Relaxed structures: Hf2IrCo2

Films of Hf2IrCo2 were cut with (100) or (101) faces. Each has the bulk's composition, and bare surfaces. Indices refer to the conventional cell of the ordered crystal (P4/mbm). The in-plane lattice was held at the bulk's, and all atoms relaxed.

Hf2IrCo2 (P4/mbm), relaxed in PBEsol:
{"group": "P4/mbm", "cell": {"a": 6.605, "c": 3.393}, "sites": [["Co", "4h", 0.1189, 0.3811, 0.5], ["Hf", "4g", 0.1831, 0.6831, 0], ["Ir", "2b", 0, 0, 0.5]]}

The (100) surface of Hf2IrCo2 (P4/mbm), 9.9 Å film, spin-polarized, relaxed in r2SCAN:
15
Lattice="6.6713 0 0 0 3.3771 0 0 0 22.0249" pbc="T T F"
Hf 4.943 0 6.665
Co 1.069 1.689 6.653
Ir 3.29 1.689 7.755
Co 6.016 1.689 8.167
Hf 1.192 0 8.907
Hf 4.634 0 9.805
Co 2.542 1.689 10.234
Ir 0 1.689 11.012
Co 4.129 1.689 11.791
Hf 2.037 0 12.22
Hf 5.479 0 13.118
Co 0.655 1.689 13.858
Ir 3.381 1.689 14.27
Hf 1.729 0 15.36
Co 5.602 1.689 15.372

The (100) surface of Hf2IrCo2 (P4/mbm), 9.9 Å film, spin-polarized, relaxed in PBEsol:
15
Lattice="6.6055 0 0 0 3.3927 0 0 0 22.0249" pbc="T T F"
Hf 5.011 0 6.761
Co 0.996 1.696 6.851
Ir 3.289 1.696 7.802
Co 5.907 1.696 8.326
Hf 1.186 0 8.874
Hf 4.573 0 9.857
Co 2.504 1.696 10.235
Ir 0 1.696 11.012
Co 4.101 1.696 11.79
Hf 2.033 0 12.168
Hf 5.419 0 13.151
Co 0.698 1.696 13.699
Ir 3.317 1.696 14.223
Co 5.609 1.696 15.174
Hf 1.594 0 15.264

The (101) surface of Hf2IrCo2 (P4/mbm), 9.1 Å film, relaxed in r2SCAN:
30
Lattice="6.6713 0 0 0 7.4773 0 0 0 21.6501" pbc="T T F"
Hf 5.359 1.646 6.727
Co 2.203 6.17 6.775
Ir 6.578 6.731 7.351
Co 3.92 7.392 7.464
Hf 1.302 4.051 7.679
Co 1.085 1.413 7.954
Hf 4.619 4.867 8.046
Ir 3.401 2.256 8.543
Co 6.062 2.792 8.77
Hf 2.095 6.968 9.194
Hf 5.435 0.353 9.512
Co 2.571 4.428 9.742
Ir 6.657 5.105 10.047
Co 4.123 5.843 10.384
Hf 1.296 2.469 10.627
Hf 4.632 3.284 11.024
Co 0.788 7.387 11.266
Ir 3.321 0.648 11.603
Co 5.906 1.325 11.909
Hf 2.099 5.4 12.138
Hf 5.431 6.262 12.456
Co 2.726 2.961 12.88
Ir 0.065 3.498 13.107
Hf 1.284 0.887 13.604
Co 4.42 4.34 13.696
Hf 4.638 1.702 13.971
Co 0.585 5.838 14.186
Ir 3.243 6.499 14.299
Hf 2.023 4.107 14.923
Co 5.539 7.061 14.875

The (101) surface of Hf2IrCo2 (P4/mbm), 9.1 Å film, relaxed in PBEsol:
30
Lattice="6.6055 0 0 0 7.4258 0 0 0 21.6501" pbc="T T F"
Hf 5.404 1.647 6.737
Co 2.188 6.133 6.787
Ir 6.499 6.649 7.381
Co 3.873 7.412 7.468
Hf 1.263 4.01 7.661
Co 1.103 1.398 7.904
Hf 4.522 4.856 8.025
Ir 3.374 2.272 8.552
Co 5.974 2.816 8.796
Hf 2.081 6.92 9.191
Hf 5.386 0.38 9.526
Co 2.521 4.394 9.728
Ir 6.585 5.097 10.036
Co 4.1 5.813 10.388
Hf 1.275 2.431 10.602
Hf 4.577 3.282 11.048
Co 0.797 7.326 11.262
Ir 3.282 0.616 11.614
Co 5.823 1.319 11.922
Hf 2.083 5.333 12.124
Hf 5.384 6.219 12.459
Co 2.672 2.897 12.854
Ir 0.071 3.442 13.098
Hf 1.219 0.858 13.625
Co 4.406 4.316 13.746
Hf 4.565 1.704 13.989
Co 0.57 5.727 14.182
Ir 3.197 6.49 14.269
Hf 2.101 4.067 14.914
Co 5.49 7.007 14.863
